Relaxed structures: InGaAs2

The amount of Si in InGaAs2 was varied, by putting it in place of one Ga atom (site 1 of 2) in cells of 32 and 16 atoms. In each cell the atoms and the lattice relaxed.

InGaAs2 (R3), relaxed in r2SCAN (our DFT code):
{"group": "R3", "cell": {"a": 10.225, "c": 12.463}, "sites": [["As", "3a", 0, 0, 0.1413], ["As", "3a", 0, 0, 0.8594], ["As", "9b", 0.0102, 0.7442, 0.6214], ["As", "9b", 0.1116, 0.4122, 0.0487], ["Ga", "3a", 0, 0, 0.3367], ["Ga", "9b", 0.0433, 0.7738, 0.1142], ["In", "3a", 0, 0, 0.6505], ["In", "9b", 0.1024, 0.3913, 0.5531]]}

InGaAs2 (R3), relaxed in PBEsol (our DFT code):
{"group": "R3", "cell": {"a": 10.159, "c": 12.388}, "sites": [["As", "3a", 0, 0, 0.1377], ["As", "3a", 0, 0, 0.8621], ["As", "9b", 0.0029, 0.74, 0.6229], ["As", "9b", 0.1101, 0.4134, 0.0476], ["Ga", "3a", 0, 0, 0.3347], ["Ga", "9b", 0.0435, 0.7747, 0.1138], ["In", "3a", 0, 0, 0.6512], ["In", "9b", 0.1043, 0.3887, 0.5537]]}

InGaAs2 (R3), relaxed in optPBE-vdW (VASP):
{"group": "R3", "cell": {"a": 10.411, "c": 12.699}, "sites": [["As", "3a", 0, 0, 0.1397], ["As", "3a", 0, 0, 0.8608], ["As", "9b", 0.0071, 0.7425, 0.6221], ["As", "9b", 0.1103, 0.4128, 0.048], ["Ga", "3a", 0, 0, 0.3353], ["Ga", "9b", 0.0445, 0.7747, 0.1138], ["In", "3a", 0, 0, 0.6518], ["In", "9b", 0.1037, 0.3899, 0.5535]]}

InGaAs2 (R3), relaxed in vdW-DF-cx (VASP):
{"group": "R3", "cell": {"a": 10.201, "c": 12.436}, "sites": [["As", "3a", 0, 0, 0.1384], ["As", "3a", 0, 0, 0.8607], ["As", "9b", 0.0038, 0.7403, 0.6228], ["As", "9b", 0.1109, 0.4129, 0.048], ["Ga", "3a", 0, 0, 0.3357], ["Ga", "9b", 0.0418, 0.7739, 0.1143], ["In", "3a", 0, 0, 0.6492], ["In", "9b", 0.1036, 0.3895, 0.5535]]}

InGaAs2 (R3), relaxed in r2SCAN+D4 (our DFT code):
{"group": "R3", "cell": {"a": 10.179, "c": 12.401}, "sites": [["As", "3a", 0, 0, 0.141], ["As", "3a", 0, 0, 0.8595], ["As", "9b", 0.0097, 0.7438, 0.6216], ["As", "9b", 0.1117, 0.4122, 0.0487], ["Ga", "3a", 0, 0, 0.337], ["Ga", "9b", 0.0427, 0.7737, 0.1143], ["In", "3a", 0, 0, 0.6499], ["In", "9b", 0.1022, 0.3914, 0.553]]}

InGaAs2 (R3), relaxed in HSE06 (our DFT code):
{"group": "R3", "cell": {"a": 10.223, "c": 12.44}, "sites": [["As", "3a", 0, 0, 0.1403], ["As", "3a", 0, 0, 0.8613], ["As", "9b", 0.0088, 0.744, 0.6217], ["As", "9b", 0.1107, 0.4124, 0.0481], ["Ga", "3a", 0, 0, 0.3362], ["Ga", "9b", 0.0443, 0.7746, 0.1138], ["In", "3a", 0, 0, 0.6518], ["In", "9b", 0.1031, 0.3904, 0.5532]]}

Si substituting for Ga (site 1 of 2) in InGaAs2 (R3), 12.5% Si, relaxed in r2SCAN (our DFT code):
{"group": "R3", "cell": {"a": 10.229, "c": 24.926}, "sites": [["As", "3a", 0, 0, 0.0735], ["As", "3a", 0, 0, 0.4296], ["As", "3a", 0, 0, 0.5693], ["As", "3a", 0, 0, 0.9314], ["As", "9b", 0.0328, 0.7847, 0.1901], ["As", "9b", 0.0341, 0.7793, 0.6901], ["As", "9b", 0.0767, 0.402, 0.9783], ["As", "9b", 0.082, 0.4, 0.4777], ["Ga", "3a", 0, 0, 0.6672], ["Ga", "9b", 0.1042, 0.3968, 0.224], ["Ga", "9b", 0.1042, 0.3945, 0.7249], ["In", "3a", 0, 0, 0.3247], ["In", "3a", 0, 0, 0.8264], ["In", "9b", 0.0407, 0.7663, 0.4416], ["In", "9b", 0.0478, 0.7704, 0.9431], ["Si", "3a", 0, 0, 0.1687]]}

Si substituting for Ga (site 1 of 2) in InGaAs2 (R3), 12.5% Si, relaxed in PBEsol (our DFT code):
{"group": "R3", "cell": {"a": 10.171, "c": 24.757}, "sites": [["As", "3a", 0, 0, 0.0714], ["As", "3a", 0, 0, 0.4313], ["As", "3a", 0, 0, 0.5675], ["As", "3a", 0, 0, 0.933], ["As", "9b", 0.0278, 0.7804, 0.1891], ["As", "9b", 0.0306, 0.7775, 0.6896], ["As", "9b", 0.0725, 0.4051, 0.9789], ["As", "9b", 0.0753, 0.404, 0.4788], ["Ga", "3a", 0, 0, 0.6662], ["Ga", "9b", 0.1066, 0.3955, 0.7244], ["Ga", "9b", 0.1078, 0.3969, 0.2236], ["In", "3a", 0, 0, 0.3256], ["In", "3a", 0, 0, 0.8268], ["In", "9b", 0.0487, 0.7706, 0.4424], ["In", "9b", 0.0522, 0.7723, 0.9434], ["Si", "3a", 0, 0, 0.1677]]}

Si substituting for Ga (site 1 of 2) in InGaAs2 (R3), 12.5% Si, relaxed in optPBE-vdW (VASP):
{"group": "R3", "cell": {"a": 10.417, "c": 25.427}, "sites": [["As", "3a", 0, 0, 0.0719], ["As", "3a", 0, 0, 0.431], ["As", "3a", 0, 0, 0.5687], ["As", "3a", 0, 0, 0.9328], ["As", "9b", 0.0284, 0.7828, 0.1893], ["As", "9b", 0.031, 0.7773, 0.6897], ["As", "9b", 0.0742, 0.4045, 0.9785], ["As", "9b", 0.0801, 0.402, 0.4783], ["Ga", "3a", 0, 0, 0.6666], ["Ga", "9b", 0.1053, 0.3932, 0.7245], ["Ga", "9b", 0.1068, 0.3954, 0.2234], ["In", "3a", 0, 0, 0.3263], ["In", "3a", 0, 0, 0.8279], ["In", "9b", 0.0445, 0.7678, 0.4421], ["In", "9b", 0.0522, 0.7726, 0.9435], ["Si", "3a", 0, 0, 0.1666]]}

Si substituting for Ga (site 1 of 2) in InGaAs2 (R3), 12.5% Si, relaxed in r2SCAN+D4 (our DFT code):
{"group": "R3", "cell": {"a": 10.182, "c": 24.8}, "sites": [["As", "3a", 0, 0, 0.0736], ["As", "3a", 0, 0, 0.4292], ["As", "3a", 0, 0, 0.5693], ["As", "3a", 0, 0, 0.9316], ["As", "9b", 0.0331, 0.7848, 0.1902], ["As", "9b", 0.0345, 0.7796, 0.6901], ["As", "9b", 0.0762, 0.4021, 0.9783], ["As", "9b", 0.0818, 0.4, 0.4777], ["Ga", "3a", 0, 0, 0.6674], ["Ga", "9b", 0.1039, 0.3976, 0.2241], ["Ga", "9b", 0.1041, 0.3954, 0.725], ["In", "3a", 0, 0, 0.3239], ["In", "3a", 0, 0, 0.8262], ["In", "9b", 0.04, 0.7659, 0.4414], ["In", "9b", 0.0476, 0.7702, 0.9431], ["Si", "3a", 0, 0, 0.1691]]}

Si substituting for Ga (site 1 of 2) in InGaAs2 (R3), 12.5% Si, relaxed in HSE06 (our DFT code):
{"group": "R3", "cell": {"a": 10.212, "c": 24.963}, "sites": [["As", "3a", 0, 0, 0.0735], ["As", "3a", 0, 0, 0.43], ["As", "3a", 0, 0, 0.5695], ["As", "3a", 0, 0, 0.931], ["As", "9b", 0.0323, 0.7849, 0.19], ["As", "9b", 0.0337, 0.7783, 0.6901], ["As", "9b", 0.0769, 0.4021, 0.9781], ["As", "9b", 0.0821, 0.4001, 0.4776], ["Ga", "3a", 0, 0, 0.6674], ["Ga", "9b", 0.1038, 0.3945, 0.7248], ["Ga", "9b", 0.1041, 0.397, 0.224], ["In", "3a", 0, 0, 0.3257], ["In", "3a", 0, 0, 0.8264], ["In", "9b", 0.0405, 0.7658, 0.4417], ["In", "9b", 0.048, 0.7703, 0.9431], ["Si", "3a", 0, 0, 0.1682]]}

Si substituting for Ga (site 1 of 2) in InGaAs2 (R3), 25% Si, relaxed in r2SCAN (our DFT code):
{"group": "R3", "cell": {"a": 10.243, "c": 12.45}, "sites": [["As", "3a", 0, 0, 0.1453], ["As", "3a", 0, 0, 0.8618], ["As", "9b", 0.0137, 0.7477, 0.6235], ["As", "9b", 0.1188, 0.4182, 0.0451], ["Ga", "9b", 0.0415, 0.7688, 0.1168], ["In", "3a", 0, 0, 0.6513], ["In", "9b", 0.1008, 0.3904, 0.5498], ["Si", "3a", 0, 0, 0.3361]]}

Si substituting for Ga (site 1 of 2) in InGaAs2 (R3), 25% Si, relaxed in PBEsol (our DFT code):
{"group": "R3", "cell": {"a": 10.177, "c": 12.367}, "sites": [["As", "3a", 0, 0, 0.1413], ["As", "3a", 0, 0, 0.8649], ["As", "9b", 0.0058, 0.7428, 0.6254], ["As", "9b", 0.1166, 0.4193, 0.0436], ["Ga", "9b", 0.043, 0.7713, 0.1166], ["In", "3a", 0, 0, 0.6518], ["In", "9b", 0.1034, 0.3873, 0.5504], ["Si", "3a", 0, 0, 0.3341]]}

Si substituting for Ga (site 1 of 2) in InGaAs2 (R3), 25% Si, relaxed in optPBE-vdW (VASP):
{"group": "R3", "cell": {"a": 10.424, "c": 12.724}, "sites": [["As", "3a", 0, 0, 0.1421], ["As", "3a", 0, 0, 0.8664], ["As", "9b", 0.0073, 0.7447, 0.6251], ["As", "9b", 0.1167, 0.4213, 0.0431], ["Ga", "9b", 0.0458, 0.7711, 0.1156], ["In", "3a", 0, 0, 0.6561], ["In", "9b", 0.1036, 0.3869, 0.5508], ["Si", "3a", 0, 0, 0.3317]]}

Si substituting for Ga (site 1 of 2) in InGaAs2 (R3), 25% Si, relaxed in vdW-DF-cx (VASP):
{"group": "R3", "cell": {"a": 10.225, "c": 12.411}, "sites": [["As", "3a", 0, 0, 0.1416], ["As", "3a", 0, 0, 0.8636], ["As", "9b", 0.0065, 0.7432, 0.6255], ["As", "9b", 0.1172, 0.4183, 0.0439], ["Ga", "9b", 0.0411, 0.7704, 0.1173], ["In", "3a", 0, 0, 0.6498], ["In", "9b", 0.1031, 0.388, 0.5499], ["Si", "3a", 0, 0, 0.335]]}

Si substituting for Ga (site 1 of 2) in InGaAs2 (R3), 25% Si, relaxed in r2SCAN+D4 (our DFT code):
{"group": "R3", "cell": {"a": 10.217, "c": 12.315}, "sites": [["As", "3a", 0, 0, 0.1467], ["As", "3a", 0, 0, 0.8604], ["As", "9b", 0.0137, 0.7473, 0.624], ["As", "9b", 0.1187, 0.417, 0.0447], ["Ga", "9b", 0.041, 0.7698, 0.1178], ["In", "3a", 0, 0, 0.6476], ["In", "9b", 0.1017, 0.3911, 0.5488], ["Si", "3a", 0, 0, 0.3398]]}

Si substituting for Ga (site 1 of 2) in InGaAs2 (R3), 25% Si, relaxed in HSE06 (our DFT code):
{"group": "R3", "cell": {"a": 10.229, "c": 12.448}, "sites": [["As", "3a", 0, 0, 0.1449], ["As", "3a", 0, 0, 0.8624], ["As", "9b", 0.0127, 0.7474, 0.6239], ["As", "9b", 0.1184, 0.4189, 0.0446], ["Ga", "9b", 0.0421, 0.7692, 0.1168], ["In", "3a", 0, 0, 0.6521], ["In", "9b", 0.1012, 0.3896, 0.5497], ["Si", "3a", 0, 0, 0.3355]]}
